Computed properties of Cs3AlF6 (I4/m)

This crystal was modelled from Rb3AlF6 (I4/m) by replacing Rb by Cs.

The geometry is from HSE06 (our DFT code, 420 eV cutoff) under symmetry constraints. Single-point runs followed with G0W0@HSE06 (VASP). Values from r2SCAN (our DFT code) follow a separate relaxation.

Computing times, on virtual CPUs of a shared Intel Xeon server
Method | k-points | One run
HSE06 (our DFT code) | 6×6×6 | 71 s on 6 CPUs
HSE06 (VASP) | 3×3×3 | not given
r2SCAN (our DFT code) | 6×6×6 | 60 s on 1 CPU
rSCAN (VASP) | 6×6×6 | not given
rMS-RPBEl (VASP) | 6×6×6 | not given
M06-SX (VASP) | 3×3×3 | not given
G0W0@HSE06 (VASP) | 3×3×3 | not given
evGW@r2SCAN (VASP) | 3×3×3 | not given
G0W0+BSE (VASP) | 4×4×4 | not given
One run is the wall time to compute the 10-atom cell from scratch, at fixed geometry with those k-points, plus any analysis of its bands, orbitals and charges, which differs between methods. Semilocal runs correct the energies, forces and stresses of HSE06 (VASP) and M06-SX (VASP) for a coarse k-mesh, and a single run's time leaves them out. The time of a method with +BSE in its name includes its semilocal bands and screening, but not the run whose gap it borrows.

The G0W0@HSE06 gap is rough, as its basis and k-mesh aren't fully converged.

Method | Band gap (eV) | Formation energy (eV/atom) | Volume per atom (Å³) | Harmonic-mean electron mass (m_e)
HSE06 | 8.39 | −3.256 | 20.30 | 0.442
G0W0@HSE06 | 10.40 | n/a | n/a | n/a
r2SCAN | 7.37 | −3.413 | 19.86 | 0.441

In HSE06 the gap is indirect; the valence edge is mainly F p; the conduction edge is mainly Cs s and F s. evGW@r2SCAN tends to overestimate gaps. The self-consistent evGW@r2SCAN in the program VASP gives a band gap of 11.04 eV. Excitons were added by the Bethe-Salpeter equation (G0W0+BSE, in VASP), on PBEsol bands moved rigidly to the gap of G0W0@HSE06. In tests, such excitons' binding energies lay up to 35% above those of published calculations. The ions are held still. In a polar crystal their screening weakens the real binding, at times severalfold if it is well under 1 eV. The equation's k-mesh and limited bands can put its refractive index 5% off, or 10% near the absorption edge. Too narrow a borrowed gap puts the excitons too low by as much, and an index too high. In G0W0+BSE, the lowest direct exciton's binding energy is 1.27 eV and the mean refractive index at 589 nm is 1.48. The binding energy counts from the smallest direct gap, and that exciton is dark or weak.

A sample of this composition has been made, with a cell that fits Fddd (Morrison et al., 2023).

At 0 K, PBEsol in our DFT code finds almost no stiffness against one strain.

The crystal is tetragonal (I4/m). Its primitive cell in POSCAR format:
Cs3AlF6
1.0
-3.286 3.286 4.7005
3.286 -3.286 4.7005
3.286 3.286 -4.7005
F Al Cs
6 1 3
Direct
0.3055 0.3055 0
0.6945 0.6945 0
0.3439 0.2703 0.6142
0.6561 0.7297 0.3858
0.2703 0.6561 0.9264
0.7297 0.3439 0.0736
0.5 0.5 0
0 0 0
0.75 0.25 0.5
0.25 0.75 0.5